Ba3TiS4O (R3m)

This crystal was built from Ba3GeO5 (P-43m) by replacing 80% of the O by S in an ordered pattern, then replacing Ge by Ti.

We optimised the atoms and lattice with plane-wave HSE06 in our DFT code, keeping the symmetry. For comparison we relaxed it with r2SCAN (our DFT code) and PBEsol+U (VASP; U = 3 eV on Ti d).

Computing times, on virtual CPUs of a shared AMD EPYC server
Method | k-points | One run
HSE06 (our DFT code) | 4×4×4 | 92 s on 2 CPUs
r2SCAN (our DFT code) | 4×4×4 | 48 s on 1 CPU
PBEsol+U (VASP) | 4×4×4 | not given
SCAN (GPAW) | 4×4×4 | not given
TASK (VASP) | 4×4×4 | not given
One run is the wall time to compute the 9-atom cell from scratch, at fixed geometry with those k-points, plus any analysis of its bands, orbitals and charges, which differs between methods.

The formation energy's elemental references include the S8 molecule.

The crystal is trigonal (R3m). Its primitive cell in fractional coordinates:
a, b, c = 6.447, 6.447, 6.447 Å; α, β, γ = 93.52°, 86.48°, 86.48°
S 0.4929 0.5071 0.5071
S 0.2174 0.1803 0.1803
S 0.8197 0.7826 0.1803
S 0.8197 0.1803 0.7826
O 0.1866 0.8134 0.8134
Ti 0.0216 0.9784 0.9784
Ba 0.9995 0.5287 0.5287
Ba 0.4713 0.0005 0.5287
Ba 0.4713 0.5287 0.0005

Ba has 1 O at 2.88 and 5 S at 3.10 to 3.29 Å; Ti has 1 O at 1.73 and 3 S at 2.28 Å.

Method | Band gap (eV) | Formation energy (eV/atom) | Volume per atom (Å³) | Harmonic-mean electron mass (m_e)
HSE06 | 3.22 | −2.220 | 29.60 | n/a
r2SCAN | 2.50 | −2.330 | 29.57 | 0.969
PBEsol+U | 2.11 | n/a | 28.53 | n/a

In HSE06 the gap is nearly direct. The hybrid MN12-SX in the program VASP has no result, as it failed a test of convergence.

At 0 K, HSE06 finds no imaginary vibration at the zone centre, though the machine-learned potential MACE-MPA-0 finds it unstable, with imaginary vibration in a supercell of 72 atoms (down to 46i cm⁻¹).